Computed properties of Hg2GaBC2 (P-6m2)

Hg2GaBC2 was built from Li2GaBC2 (P-6m2; itself made from LiBC by substitution) by replacing Li by Hg.

We optimised the atoms and lattice with plane-wave PBEsol in VASP, keeping the symmetry.

Computing times, on virtual CPUs of a shared server
Method | k-points | One run
PBEsol (VASP) | 14×14×5 | 97 s on 1 CPU
One run is the wall time to compute the 6-atom cell from scratch, at fixed geometry with those k-points, plus any analysis of its bands, orbitals and charges, which differs between methods.

The cell's proportions changed by 56% as it relaxed. A machine-learned potential finds that this structure, once disturbed, distorts and gains at least 302 meV per atom. The density of states is a broadened average over interpolated bands, and can be 20% or more from the value at the Fermi level itself. The formation energy's elemental references include diamond-cubic C.

Property | PBEsol
Formation energy (eV/atom) | 0.956
Volume per atom (Å³) | 15.23
Density of states at E_F (states/eV per atom) | 0.43

It has no band gap in PBEsol, and the states at the Fermi level are mainly C p and Hg s. In GPAW, PBEsol gives a formation energy of 1.082 eV/atom. The machine-learned potential SevenNet-0 has no result, as it relaxes the crystal to another structure.

In PBEsol it is unstable against its elements.

The crystal is hexagonal (P-6m2). Its primitive cell in POSCAR format:
Hg2GaBC2
1.0
3.0704 0 0
-1.5352 2.6591 0
0 0 11.1897
Hg B C Ga
2 1 2 1
Direct
0.6667 0.3333 0.7719
0.6667 0.3333 0.2281
0 0 0
0 0 0.5
0.3333 0.6667 0
0.3333 0.6667 0.5